Relaxed structures: CaF2

In CaF2, every Ca atom was replaced by Mg or Sr. Each began in the structure of CaF2, and the atoms and the lattice relaxed within its symmetry.

CaF2 (Fm-3m), relaxed in r2SCAN+rVV10 (VASP):
{"group": "Fm-3m", "cell": {"a": 5.424}, "sites": [["Ca", "4a", 0, 0, 0], ["F", "8c", 0.25, 0.25, 0.25]]}

MgF2 (Fm-3m), unstable to distortion according to a learned potential, relaxed in r2SCAN+rVV10 (VASP):
{"group": "Fm-3m", "cell": {"a": 4.89}, "sites": [["F", "8c", 0.25, 0.25, 0.25], ["Mg", "4a", 0, 0, 0]]}

SrF2 (Fm-3m), relaxed in AM05 (VASP):
{"group": "Fm-3m", "cell": {"a": 5.803}, "sites": [["F", "8c", 0.25, 0.25, 0.25], ["Sr", "4a", 0, 0, 0]]}
